Relaxed structures: FePd7

In FePd7, every Pd atom was replaced by Ni or Au. Each began in the structure of FePd7, and the atoms and the lattice relaxed within its symmetry.

FePd7 (Fm-3m), spin-polarized, relaxed in BEEF-vdW (VASP):
{"group": "Fm-3m", "cell": {"a": 7.905}, "sites": [["Fe", "4a", 0, 0, 0], ["Pd", "4b", 0, 0, 0.5], ["Pd", "24d", 0, 0.25, 0.25]]}

FeNi7 (Fm-3m), spin-polarized, relaxed in r2SCAN (our DFT code):
{"group": "Fm-3m", "cell": {"a": 6.993}, "sites": [["Fe", "4a", 0, 0, 0], ["Ni", "4b", 0, 0, 0.5], ["Ni", "24d", 0, 0.25, 0.25]]}

FeNi7 (Fm-3m), spin-polarized, relaxed in LDA (VASP):
{"group": "Fm-3m", "cell": {"a": 6.873}, "sites": [["Fe", "4a", 0, 0, 0], ["Ni", "4b", 0, 0, 0.5], ["Ni", "24d", 0, 0.25, 0.25]]}

FeNi7 (Fm-3m), spin-polarized, relaxed in BEEF-vdW (VASP):
{"group": "Fm-3m", "cell": {"a": 7.092}, "sites": [["Fe", "4a", 0, 0, 0], ["Ni", "4b", 0, 0, 0.5], ["Ni", "24d", 0, 0.25, 0.25]]}

FeNi7 (Fm-3m), spin-polarized, relaxed in r2SCAN+rVV10 (our DFT code):
{"group": "Fm-3m", "cell": {"a": 6.969}, "sites": [["Fe", "4a", 0, 0, 0], ["Ni", "4b", 0, 0, 0.5], ["Ni", "24d", 0, 0.25, 0.25]]}

FeAu7 (Fm-3m), spin-polarized, not the ground state, relaxed in r2SCAN (our DFT code):
{"group": "Fm-3m", "cell": {"a": 8.18}, "sites": [["Au", "4b", 0, 0, 0.5], ["Au", "24d", 0, 0.25, 0.25], ["Fe", "4a", 0, 0, 0]]}

FeAu7 (Fm-3m), spin-polarized, not the ground state, relaxed in LDA (VASP):
{"group": "Fm-3m", "cell": {"a": 8.029}, "sites": [["Au", "4b", 0, 0, 0.5], ["Au", "24d", 0, 0.25, 0.25], ["Fe", "4a", 0, 0, 0]]}

FeAu7 (Fm-3m), spin-polarized, not the ground state, relaxed in BEEF-vdW (VASP):
{"group": "Fm-3m", "cell": {"a": 8.336}, "sites": [["Au", "4b", 0, 0, 0.5], ["Au", "24d", 0, 0.25, 0.25], ["Fe", "4a", 0, 0, 0]]}

FeAu7 (Fm-3m), spin-polarized, not the ground state, relaxed in r2SCAN+rVV10 (our DFT code):
{"group": "Fm-3m", "cell": {"a": 8.133}, "sites": [["Au", "4b", 0, 0, 0.5], ["Au", "24d", 0, 0.25, 0.25], ["Fe", "4a", 0, 0, 0]]}

FeAu7 (Fm-3m), spin-polarized, not the ground state, relaxed in HSE06 (our DFT code):
{"group": "Fm-3m", "cell": {"a": 8.197}, "sites": [["Au", "4b", 0, 0, 0.5], ["Au", "24d", 0, 0.25, 0.25], ["Fe", "4a", 0, 0, 0]]}

FeNi7 (Fm-3m), held on the lattice of FePd7, spin-polarized, relaxed in r2SCAN (our DFT code):
{"group": "Fm-3m", "cell": {"a": 7.776}, "sites": [["Fe", "4a", 0, 0, 0], ["Ni", "4b", 0, 0, 0.5], ["Ni", "24d", 0, 0.25, 0.25]]}

FeNi7 (Fm-3m), held on the lattice of FePd7, spin-polarized, relaxed in PBEsol (our DFT code):
{"group": "Fm-3m", "cell": {"a": 7.708}, "sites": [["Fe", "4a", 0, 0, 0], ["Ni", "4b", 0, 0, 0.5], ["Ni", "24d", 0, 0.25, 0.25]]}

FeNi7 (Fm-3m), held on the lattice of FePd7, spin-polarized, relaxed in LDA (VASP):
{"group": "Fm-3m", "cell": {"a": 7.639}, "sites": [["Fe", "4a", 0, 0, 0], ["Ni", "4b", 0, 0, 0.5], ["Ni", "24d", 0, 0.25, 0.25]]}

FeNi7 (Fm-3m), held on the lattice of FePd7, spin-polarized, relaxed in BEEF-vdW (VASP):
{"group": "Fm-3m", "cell": {"a": 7.905}, "sites": [["Fe", "4a", 0, 0, 0], ["Ni", "4b", 0, 0, 0.5], ["Ni", "24d", 0, 0.25, 0.25]]}

FeNi7 (Fm-3m), held on the lattice of FePd7, spin-polarized, relaxed in r2SCAN+rVV10 (our DFT code):
{"group": "Fm-3m", "cell": {"a": 7.741}, "sites": [["Fe", "4a", 0, 0, 0], ["Ni", "4b", 0, 0, 0.5], ["Ni", "24d", 0, 0.25, 0.25]]}

FeNi7 (Fm-3m), held on the lattice of FePd7, spin-polarized, relaxed in HSE06 (our DFT code):
{"group": "Fm-3m", "cell": {"a": 7.781}, "sites": [["Fe", "4a", 0, 0, 0], ["Ni", "4b", 0, 0, 0.5], ["Ni", "24d", 0, 0.25, 0.25]]}
